Orthorhombic SnSi3C2Ge2 from first principles

The starting structure is that of SiGe (F-43m), with 1/4 of the Si replaced by Sn and 1/2 of the Ge replaced by C in one ordered arrangement.

Structure relaxed by PBEsol in the program VASP. Relaxed separately: the machine-learned potential PET-OMAD-S.

Computing times, on virtual CPUs of a shared server
Method | k-points | One run
PBEsol (VASP) | 11×9×3 | 2.9 min on 1 CPU
TPSS (VASP) | 11×9×3 | 5.5 min on 1 CPU
PET-OMAD-S | n/a | under 1 s on 1 CPU
One run is the wall time to compute the 8-atom cell from scratch, at fixed geometry with those k-points, plus any analysis of its bands, orbitals and charges, which differs between methods.

The density of states is a broadened average over interpolated bands, and can be 20% or more from the value at the Fermi level itself. The formation energy's elemental references include diamond-cubic C.

Formation energy (eV/atom): PBEsol gives 0.358, PET-OMAD-S gives 0.357
Volume per atom (Å³): PBEsol gives 16.27, PET-OMAD-S gives 16.42
Bulk modulus (GPa): PET-OMAD-S gives 107
Density of states at E_F (states/eV per atom): PBEsol gives 0.23

It has no band gap in PBEsol. The tight-binding model GFN1-xTB has no result, as it relaxes the parent to another structure.

At 0 K, PET-OMAD-S finds it unstable, with imaginary vibration in a supercell of 64 atoms (down to 46i cm⁻¹). In PBEsol it is unstable against its elements.

data_SnSi3C2Ge2
_symmetry_space_group_name_H-M 'Pmm2'
_symmetry_Int_Tables_number 25
_cell_length_a 3.189
_cell_length_b 3.782
_cell_length_c 10.788
_cell_angle_alpha 90
_cell_angle_beta 90
_cell_angle_gamma 90
loop_
_atom_site_label
_atom_site_fract_x
_atom_site_fract_y
_atom_site_fract_z
C1 0 0.5 0.1465
C2 0 0.5 0.6126
Si1 0.5 0.5 0.2413
Si2 0 0 0.5433
Si3 0.5 0.5 0.708
Ge1 0.5 0 0.3725
Ge2 0.5 0 0.8383
Sn1 0 0 0.0374